PtTa2Te6 (P-1)

The starting structure is a calculated one from the Alexandria database (agm005756093).

r2SCAN+D3(BJ): meta-GGA DFT (VASP), gave the structure
HSE06+D3(BJ): hybrid DFT (VASP), at the r2SCAN+D3(BJ) geometry
rev-vdW-DF2: plane-wave DFT (VASP), relaxed for itself
N12-SX: hybrid DFT (VASP), at the r2SCAN+D3(BJ) geometry

Computing times, on virtual CPUs of a shared Intel Xeon server
Method | k-points | One run
r2SCAN+D3(BJ) (VASP) | 8×4×4 | not given
r2SCAN+D3(BJ) (GPAW) | 8×4×4 | 3.4 min on 8 CPUs
rev-vdW-DF2 (VASP) | 8×4×4 | not given
rMS-RPBEl (VASP) | 8×4×4 | not given
r2SCAN+rVV10 (VASP) | 8×4×4 | not given
N12-SX (VASP) | 8×4×4 | not given
HSE06+D3(BJ) (VASP) | 8×4×4 | not given
One run is the wall time to compute the 9-atom cell from scratch, at fixed geometry with those k-points, plus any analysis of its bands, orbitals and charges, which differs between methods. N12-SX (VASP) takes its exact exchange from every second k-point along each axis. HSE06+D3(BJ) (VASP) takes its exact exchange from every second k-point along each axis.

To within 0.02 Å, the relaxed crystal has the higher symmetry C2/m. In a test of crystals so near a higher symmetry, about one in twenty had stopped over 1 meV per atom short of its minimum. HSE06+D3(BJ) tends to make a metal's bands too wide and its moments too large, so a GGA is often nearer to measurement. N12-SX tends to make a metal's bands too wide and its moments too large, so a GGA is often nearer to measurement. N12-SX is a screened hybrid of the Minnesota family, on a nonseparable gradient form that was fitted to molecules and solids. The density of states is a broadened average over interpolated bands, and can be 20% or more from the value at the Fermi level itself.

data_PtTa2Te6
_symmetry_space_group_name_H-M 'P-1'
_symmetry_Int_Tables_number 2
_cell_length_a 3.649
_cell_length_b 8.067
_cell_length_c 8.799
_cell_angle_alpha 105.41
_cell_angle_beta 101.88
_cell_angle_gamma 90.05
loop_
_atom_site_label
_atom_site_fract_x
_atom_site_fract_y
_atom_site_fract_z
Te1 0.1524 0.6117 0.3033
Te2 0.1623 0.1019 0.3247
Te3 0.5142 0.2475 0.0276
Ta1 0.6863 0.3822 0.3728
Pt1 0 0 0

Property | r2SCAN+D3(BJ) | HSE06+D3(BJ) | rev-vdW-DF2 | N12-SX
Formation energy (eV/atom) | −0.395 | n/a | −0.324 | n/a
Volume per atom (Å³) | 27.11 | n/a | 27.07 | n/a
Density of states at E_F (states/eV per atom) | 0.45 | 0.33 | 0.43 | 0.31

It has no band gap in r2SCAN+D3(BJ), and the states at the Fermi level are mainly Ta d and Te p. It has none in N12-SX or HSE06+D3(BJ) either.